Relaxed structures: CaTi2O4

In CaTi2O4, one Ti atom in 12 was replaced by Li or Re. All runs used one cell of 42 atoms, in which the atoms and the lattice relaxed.

CaTi2O4 (Cmcm), relaxed in r2SCAN+D3(BJ)+SOC:
{"group": "Cmcm", "cell": {"a": 3.059, "b": 9.667, "c": 9.997}, "sites": [["Ca", "4c", 0, 0.1208, 0.25], ["O", "4a", 0, 0, 0], ["O", "4c", 0, 0.4391, 0.25], ["O", "8f", 0, 0.2671, 0.6069], ["Ti", "8f", 0, 0.3763, 0.064]]}

Li substituting for Ti in CaTi2O4 (Cmcm), 1 in 12, relaxed in r2SCAN:
42
Lattice="4.5718 4.8539 -0.0152 -4.5718 4.8539 -0.0152 0 -0.0316 10.0293" pbc="T T T"
O 1.524 4.86 -0.003
Li -3.048 3.531 0.65
Ti -0.06 3.65 0.625
Ti 3.107 3.65 0.625
O -1.425 2.213 1.043
O 1.524 2.262 1.041
O -0.098 7.067 1.028
Ca -1.549 5.969 2.45
Ca 1.524 6.11 2.399
Ca 0.025 1.115 2.465
O 0.018 4.259 2.483
O 3.03 4.259 2.483
O -3.048 4.254 2.633
O -1.513 2.235 3.938
O 1.524 2.246 3.938
O -0.01 7.089 3.923
Ti -3.048 3.641 4.328
Ti 0 3.639 4.349
Ti 3.048 3.639 4.349
O -1.532 4.822 5.047
O 1.524 4.811 5.049
O 0.009 9.676 5.032
Ti -3.048 6.071 5.65
Ti 0.001 6.052 5.649
Ti 3.047 6.052 5.649
O 0 2.583 6.073
O -1.524 7.437 6.057
O 1.524 7.404 6.064
Ca 1.524 3.692 7.507
O -0.025 5.429 7.499
O 3.073 5.429 7.499
O -3.048 5.46 7.511
Ca 0.021 8.522 7.548
Ca -1.545 3.669 7.563
O 0.018 2.592 8.94
O 1.524 7.341 8.879
O -1.542 7.445 8.925
Ti -3.048 6.036 9.374
Ti 0.026 6.09 9.371
Ti 3.022 6.09 9.371
O -4.536 4.824 9.987
O -1.56 4.824 9.987

Li substituting for Ti in CaTi2O4 (Cmcm), 1 in 12, relaxed in PBEsol:
42
Lattice="4.521 4.8414 -0.0136 -4.521 4.8414 -0.0136 0 -0.0283 10.0045" pbc="T T T"
O 1.507 4.849 -0.007
Ti -0.042 3.628 0.632
Ti 3.056 3.628 0.632
Li -3.014 3.527 0.665
O -0.098 7.058 1.038
O -1.409 2.217 1.051
O 1.507 2.248 1.053
Ca 1.507 6.087 2.399
Ca 0.02 1.102 2.465
O 0.024 4.237 2.478
O 2.99 4.237 2.478
Ca -1.527 5.943 2.451
O -3.014 4.241 2.62
O -1.499 2.234 3.924
O 1.507 2.237 3.919
O -0.008 7.075 3.911
Ti -3.014 3.628 4.313
Ti 0.01 3.622 4.335
Ti 3.004 3.622 4.335
O -1.508 4.821 5.013
O 1.507 4.813 5.02
O 0.001 9.662 5
Ti 0 6.043 5.646
Ti 3.014 6.043 5.646
Ti -3.014 6.052 5.641
O 0 2.578 6.07
O -1.507 7.419 6.056
O 1.507 7.395 6.063
Ca -1.522 3.67 7.549
Ca 1.507 3.686 7.489
O -3.014 5.45 7.491
O -0.019 5.431 7.485
O 3.033 5.431 7.485
Ca 0.015 8.512 7.536
O 0.023 2.575 8.912
O 1.507 7.344 8.854
O -1.53 7.416 8.899
Ti -3.014 6.016 9.345
Ti 0.036 6.082 9.35
Ti 2.978 6.082 9.35
O -4.499 4.814 9.961
O -1.529 4.814 9.961

Li substituting for Ti in CaTi2O4 (Cmcm), 1 in 12, relaxed in r2SCAN+D3(BJ)+SOC:
42
Lattice="4.5542 4.8359 -0.016 -4.5542 4.8359 -0.016 0 -0.0332 9.9891" pbc="T T T"
O 1.518 4.843 -0.004
Ti -0.058 3.636 0.623
Ti 3.094 3.636 0.623
Li -3.036 3.519 0.65
O -1.421 2.208 1.043
O 1.518 2.254 1.041
O -0.097 7.043 1.027
Ca -1.544 5.943 2.438
Ca 1.518 6.089 2.388
Ca 0.026 1.107 2.454
O 0.021 4.245 2.474
O 3.015 4.245 2.474
O -3.036 4.229 2.609
O -1.506 2.225 3.917
O 1.518 2.235 3.916
O -0.012 7.06 3.901
Ti -3.036 3.626 4.306
Ti 0.002 3.624 4.329
Ti 3.034 3.624 4.329
O -1.527 4.801 5.025
O 1.518 4.792 5.033
O 0.009 9.637 5.009
Ti -3.036 6.049 5.626
Ti -0.001 6.028 5.624
Ti 3.037 6.028 5.624
O -1.519 7.409 6.036
O 1.518 7.377 6.04
O 0.001 2.573 6.052
Ca -1.539 3.654 7.531
Ca 1.518 3.68 7.476
O -3.036 5.436 7.48
O -0.026 5.408 7.469
O 3.062 5.408 7.469
Ca 0.021 8.49 7.515
O 1.518 7.319 8.843
O 0.02 2.58 8.901
O -1.538 7.416 8.884
Ti -3.036 6.012 9.335
Ti 0.026 6.066 9.333
Ti 3.011 6.066 9.333
O -4.517 4.804 9.95
O -1.555 4.804 9.95

Li substituting for Ti in CaTi2O4 (Cmcm), 1 in 12, relaxed in HSE06:
42
Lattice="4.6434 4.7944 -0.0064 -4.6434 4.7944 -0.0064 0 -0.0131 9.9861" pbc="T T T"
O 1.548 4.79 0.053
Li -3.096 3.448 0.596
Ti -0.083 3.658 0.588
Ti 3.179 3.658 0.588
O -1.448 2.152 1.03
O 1.548 2.233 1.01
O -0.1 6.947 1.023
Ca -1.582 5.928 2.448
Ca 1.548 6.049 2.388
Ca 0.034 1.134 2.455
O -0.002 4.226 2.503
O 3.097 4.226 2.503
O -3.096 4.217 2.657
O -1.541 2.203 3.947
O 1.548 2.232 3.95
O -0.006 6.997 3.94
Ti -3.096 3.627 4.343
Ti -0.014 3.628 4.343
Ti 3.11 3.628 4.343
O 1.548 4.743 5.069
O -1.56 4.761 5.064
O 0.012 9.556 5.057
Ti -3.096 6.009 5.619
Ti -0.005 5.978 5.626
Ti 3.1 5.978 5.626
O -0.009 2.578 6.024
O 1.548 7.318 6.04
O -1.539 7.372 6.017
Ca -1.584 3.618 7.543
Ca 1.548 3.665 7.46
O -3.096 5.419 7.489
O -0.041 5.351 7.452
O 3.137 5.351 7.452
Ca 0.036 8.412 7.536
O 0.032 2.601 8.913
O 1.548 7.21 8.854
O -1.58 7.396 8.907
Ti -3.096 5.995 9.372
Ti 0 6.002 9.365
Ti 3.096 6.002 9.365
O -4.544 4.791 9.934
O -1.647 4.791 9.934

Re substituting for Ti in CaTi2O4 (Cmcm), 1 in 12, relaxed in r2SCAN:
42
Lattice="4.6267 4.8423 0.0017 -4.6267 4.8423 0.0017 0 0.0036 10.0458" pbc="T T T"
O 1.542 4.881 0.024
Re -3.084 3.736 0.577
Ti 0.079 3.62 0.655
Ti 3.006 3.62 0.655
O 1.542 2.235 1.106
O -1.55 2.324 1.05
O 0.008 7.166 1.052
Ca -0.006 1.136 2.498
O 0.029 4.255 2.512
O 3.055 4.255 2.512
Ca -1.536 5.978 2.5
Ca 1.542 6.068 2.51
O -3.084 4.271 2.598
O 1.542 2.235 3.96
O -1.529 2.252 3.95
O -0.014 7.094 3.952
Ti 0.013 3.642 4.382
Ti 3.071 3.642 4.382
Ti -3.084 3.665 4.372
O 1.542 4.825 5.046
O -1.533 4.822 5.075
O -0.009 9.664 5.077
Ti -3.084 6.046 5.683
Ti 0.011 6.043 5.658
Ti 3.073 6.043 5.658
O 0.004 2.578 6.094
O -1.546 7.42 6.096
O 1.542 7.423 6.074
Ca 1.542 3.622 7.545
Ca -1.533 3.698 7.516
O -3.084 5.417 7.54
O 0.025 5.431 7.53
O 3.06 5.431 7.53
Ca -0.009 8.54 7.518
O 1.542 7.421 8.866
O -0.001 2.561 9.002
O -1.541 7.404 9.003
Ti 0.053 6.08 9.369
Ti 3.031 6.08 9.369
Ti -3.084 5.912 9.482
O -1.412 4.881 10.042
O 4.497 4.881 10.042

Re substituting for Ti in CaTi2O4 (Cmcm), 1 in 12, relaxed in PBEsol:
42
Lattice="4.5704 4.8313 0.0028 -4.5704 4.8313 0.0028 0 0.0059 10.0166" pbc="T T T"
O 1.523 4.859 0.002
Re -3.047 3.714 0.583
Ti 0.087 3.615 0.662
Ti 2.96 3.615 0.662
O 1.523 2.217 1.114
O -1.535 2.316 1.061
O 0.011 7.147 1.064
Ca -0.007 1.125 2.497
O 0.031 4.238 2.504
O 3.016 4.238 2.504
Ca -1.517 5.956 2.5
Ca 1.523 6.041 2.516
O -3.047 4.241 2.567
O 1.523 2.232 3.938
O -1.509 2.251 3.935
O -0.014 7.082 3.938
Ti -3.047 3.649 4.35
Ti 0.016 3.626 4.368
Ti 3.031 3.626 4.368
O -1.515 4.826 5.035
O 1.523 4.828 5.016
O 4.562 4.826 5.035
Ti -3.047 6.037 5.673
Ti 0.009 6.032 5.654
Ti 3.038 6.032 5.654
O 0.007 2.574 6.091
O -1.53 7.405 6.094
O 1.523 7.413 6.066
Ca 1.523 3.629 7.533
Ca -1.512 3.698 7.494
O -3.047 5.414 7.525
O 0.023 5.432 7.509
O 3.023 5.432 7.509
Ca -0.011 8.529 7.497
O 1.523 7.423 8.842
O 0.001 2.555 8.974
O -1.524 7.387 8.977
Ti 0.053 6.071 9.347
Ti 2.994 6.071 9.347
Ti -3.047 5.915 9.446
O -1.404 4.861 10.013
O 4.451 4.861 10.013

Re substituting for Ti in CaTi2O4 (Cmcm), 1 in 12, relaxed in r2SCAN+D3(BJ)+SOC:
42
Lattice="4.609 4.8251 0.0006 -4.609 4.8251 0.0006 0 0.0013 10.0101" pbc="T T T"
O 1.536 4.866 0.026
Re -3.073 3.717 0.575
Ti 0.079 3.607 0.651
Ti 2.993 3.607 0.651
O 1.536 2.225 1.104
O -1.542 2.312 1.053
O 0.006 7.137 1.053
Ca -0.006 1.131 2.488
O 0.029 4.24 2.502
O 3.044 4.24 2.502
Ca -1.53 5.956 2.489
Ca 1.536 6.043 2.501
O -3.073 4.253 2.586
O -1.522 2.242 3.931
O 1.536 2.226 3.94
O -0.014 7.067 3.932
Ti 0.012 3.629 4.365
Ti 3.06 3.629 4.365
Ti -3.073 3.65 4.357
O 1.536 4.804 5.032
O -1.529 4.801 5.06
O -0.008 9.626 5.061
Ti 0.01 6.02 5.637
Ti 3.063 6.02 5.637
Ti -3.073 6.025 5.662
O 0.004 2.568 6.075
O -1.54 7.393 6.076
O 1.536 7.395 6.054
Ca 1.536 3.61 7.516
Ca -1.526 3.684 7.487
O -3.073 5.398 7.513
O 0.024 5.409 7.502
O 3.048 5.409 7.502
Ca -0.01 8.509 7.488
O 1.536 7.394 8.824
O 0 2.551 8.964
O -1.536 7.377 8.965
Ti 0.056 6.058 9.334
Ti 3.017 6.058 9.334
Ti -3.073 5.892 9.443
O -1.407 4.863 10.004
O 4.48 4.863 10.004

Re substituting for Ti in CaTi2O4 (Cmcm), 1 in 12, relaxed in HSE06:
42
Lattice="4.7174 4.7703 -0.0052 -4.7174 4.7703 -0.0052 0 -0.0108 9.9818" pbc="T T T"
O -1.46 4.838 0.018
O 4.605 4.838 0.018
O 1.572 4.841 0.094
Ti 0.03 3.59 0.595
Ti 3.115 3.59 0.595
Re -3.145 3.688 0.552
O -1.588 2.286 1.012
O 0.016 7.057 1.007
O 1.572 2.252 1.053
Ca 0.009 1.137 2.446
Ca -1.581 5.908 2.44
O 0.015 4.203 2.491
O 3.13 4.203 2.491
Ca 1.572 6 2.459
O -3.145 4.219 2.611
O -1.558 2.203 3.923
O 1.572 2.207 3.932
O -0.014 6.973 3.917
Ti -3.145 3.646 4.375
Ti 0.008 3.614 4.355
Ti 3.137 3.614 4.355
O -1.556 4.688 5.142
O 1.572 4.673 5.142
O -0.017 9.458 5.137
Ti -3.145 5.931 5.599
Ti 0.011 5.937 5.564
Ti 3.134 5.937 5.564
O -0.014 2.518 6.011
O -1.559 7.289 6.006
O 1.572 7.275 5.996
Ca 1.572 3.527 7.441
Ca 0.008 8.389 7.447
Ca -1.581 3.619 7.452
O -3.145 5.336 7.488
O 0.022 5.313 7.498
O 3.123 5.313 7.498
O 1.572 7.257 8.792
O -0.006 2.536 8.944
O -1.566 7.306 8.939
Ti 0.053 5.948 9.297
Ti 3.092 5.948 9.297
Ti -3.145 5.812 9.426
